Trigonal Ta2VMoC2 from first principles

The starting structure is that of Ta2C (P-3m1), with 1/4 of the Ta replaced by Mo and 1/4 of the Ta replaced by V in one ordered arrangement.

How was it computed?
PBEsol: plane-wave DFT, gave the structure
MACE-MPA-0: machine-learned potential, relaxed for itself

Computing times, on virtual CPUs of a shared Intel Xeon (Granite Rapids) server
Method | k-points | One run
PBEsol | 13×13×4 | 52 s on 1 CPU
r2SCAN | 13×13×4 | 2.3 min on 2 CPUs
MACE-MPA-0 | n/a | under 1 s on 1 CPU
One run is the wall time to compute the 6-atom cell from scratch, at fixed geometry with those k-points, plus any analysis of its bands, orbitals and charges, which differs between methods.

The formation energy's elemental references include diamond-cubic C. The plasma energy is the unscreened one, from the bands' slopes on the Fermi surface, which was sampled on a fine grid of its own, and not on the k-mesh. It is not the plasmon's energy, which is shifted by transitions between bands. Among metals that have been measured, Drude fits to optical data mostly come within 10% of such values for simple and noble metals. They are up to about 40% lower for transition metals and their compounds, and lower still for strongly correlated ones. The mean over directions is a root mean square. Spin-orbit coupling can matter with Ta: in tests on metals with 5d elements, it lowered the plasma energy by 5% typically and 17% at most. The resistivity is only the part that phonons cause in a perfect, ordered crystal, by the Boltzmann equation with harmonic phonons and no thermal expansion. In tests, half of 39 compounds measured 1.2 to 2 times PBEsol's, in part from their defects. A third measured more, carbides often several times as much, and a few somewhat less. Spin-orbit coupling is left out, and can matter with Ta: in tests with Ta, W, Re, Ir and Pt, leaving it out put the resistivity 4 to 36% low. The mean over directions is the inverse of the mean conductivity, and is near a polycrystal's value.

Where are the atoms?
The crystal is trigonal, P3m1 (No. 156), with a = 3.036 Å, c = 9.430 Å. Its sites are C 1b (1/3, 2/3, 0.998), 1b (1/3, 2/3, 0.507); V 1c (2/3, 1/3, 0.618); Mo 1a (0, 0, 0.382); Ta 1c (2/3, 1/3, 0.131), 1a (0, 0, 0.864).

What is known of its stability?
At 0 K, PBEsol finds no imaginary vibration in a supercell of 108 atoms.

What does the calculation predict?
Formation energy (eV/atom): PBEsol gives −0.499, MACE-MPA-0 gives −0.464
Volume per atom (Å³): PBEsol gives 12.55, MACE-MPA-0 gives 12.83
Resistivity from phonons at 300 K (mean over directions), in μΩ cm: PBEsol gives 20.6
Drude plasma energy (mean over directions), in eV: PBEsol gives 4.08

It has no band gap in PBEsol, and the states at the Fermi level are mainly Ta d, V d and Mo d.